Computed properties of Nb4Re (I4/m)

This crystal was modelled from Ta4Mo (I4/m) by replacing Mo by Re, then replacing Ta by Nb.

Method
r2SCAN: meta-GGA DFT (VASP), gave the structure
PBEsol: plane-wave DFT (GPAW), relaxed for itself
PET-OMat-S: machine-learned potential, relaxed for itself

Computing times, on virtual CPUs of a shared Intel Xeon server
Method | k-points | One run
r2SCAN (VASP) | 13×13×13 | not given
r2SCAN (GPAW) | 13×13×13 | 6.9 min on 8 CPUs
PBEsol (GPAW) | 13×13×13 | 2.4 min on 8 CPUs
TM (VASP) | 13×13×13 | not given
PET-OMat-S | n/a | under 1 s on 1 CPU
PBEsol+DMFT (w2dynamics) | 12×12×12 | not given
One run is the wall time to compute the 5-atom cell from scratch, at fixed geometry with those k-points, plus any analysis of its bands, orbitals and charges, which differs between methods. DMFT's k-points and times are for primitive cells, which can have fewer atoms, and one run covers its bands and all the iterations of its loop.

The density of states is a broadened average over interpolated bands, and can be 20% or more from the value at the Fermi level itself.

Structure
data_Nb4Re
_symmetry_space_group_name_H-M 'I4/m'
_symmetry_Int_Tables_number 87
_cell_length_a 7.304
_cell_length_b 7.304
_cell_length_c 3.223
_cell_angle_alpha 90
_cell_angle_beta 90
_cell_angle_gamma 90
loop_
_atom_site_label
_atom_site_fract_x
_atom_site_fract_y
_atom_site_fract_z
Re1 0 0 0
Nb1 0.2064 0.4022 0

Properties
Formation energy (eV/atom): r2SCAN gives −0.189, PBEsol gives −0.157, PET-OMat-S gives −0.137
Volume per atom (Å³): r2SCAN gives 17.19, PBEsol gives 16.74, PET-OMat-S gives 17.52
Bulk modulus (GPa): PET-OMat-S gives 202
Density of states at E_F (states/eV per atom): r2SCAN gives 0.81, PBEsol gives 0.79

It has no band gap in r2SCAN, and the states at the Fermi level are mainly Nb d. Dynamical mean-field theory (PBEsol+DMFT in w2dynamics; U = 3 eV and J = 0.48 eV on Nb d) describes the paramagnet at 600 K. Such results depend on U and J. The paramagnet is a Fermi liquid. It has a mass enhancement of 1.1 and no large unscreened d moment.

Stability
At 0 K, PET-OMat-S finds no imaginary vibration in a supercell of 40 atoms.